Relaxed structures: InFeO3

One point defect at a time was put into InFeO3: O vacancy (3-fold site); Fe vacancy; Fe-on-In antisite. The perfect cell has 30 atoms. Its lattice was held, and the atoms relaxed.

A neutral O vacancy (3-fold site) in InFeO3 (P63/mmc), 30-atom cell, spin-polarized, relaxed in LDA (VASP):
{"group": "P-62m", "cell": {"a": 5.646, "c": 11.765}, "sites": [["Fe", "3f", 0, 0.3723, 0], ["Fe", "3g", 0, 0.6663, 0.5], ["In", "2e", 0, 0, 0.2516], ["In", "4h", "1/3", "2/3", 0.2504], ["O", "1b", 0, 0, 0.5], ["O", "2c", "1/3", "2/3", 0], ["O", "2d", "1/3", "2/3", 0.5], ["O", "6i", 0, 0.3315, 0.1579], ["O", "6i", 0, 0.6664, 0.3381]]}

A neutral Fe vacancy in InFeO3 (P63/mmc), 30-atom cell, spin-polarized, relaxed in LDA (VASP):
{"group": "P-62m", "cell": {"a": 5.646, "c": 11.765}, "sites": [["Fe", "2c", "1/3", "2/3", 0], ["Fe", "3g", 0, 0.3479, 0.5], ["In", "6i", 0, 0.6719, 0.2465], ["O", "2e", 0, 0, 0.1698], ["O", "3f", 0, 0.6028, 0], ["O", "3g", 0, 0.6792, 0.5], ["O", "4h", "1/3", "2/3", 0.1621], ["O", "6i", 0, 0.3467, 0.3433]]}

A neutral Fe-on-In antisite in InFeO3 (P63/mmc), 30-atom cell, spin-polarized, relaxed in LDA (VASP):
{"group": "P-31m", "cell": {"a": 5.646, "c": 11.765}, "sites": [["Fe", "1b", 0, 0, 0.5], ["Fe", "6k", 0, 0.3263, 0.2568], ["In", "1a", 0, 0, 0], ["In", "2c", "1/3", "2/3", 0], ["In", "2d", "1/3", "2/3", 0.5], ["O", "2e", 0, 0, 0.2463], ["O", "4h", "1/3", "2/3", 0.263], ["O", "6k", 0, 0.2962, 0.4169], ["O", "6k", 0, 0.3363, 0.0927]]}
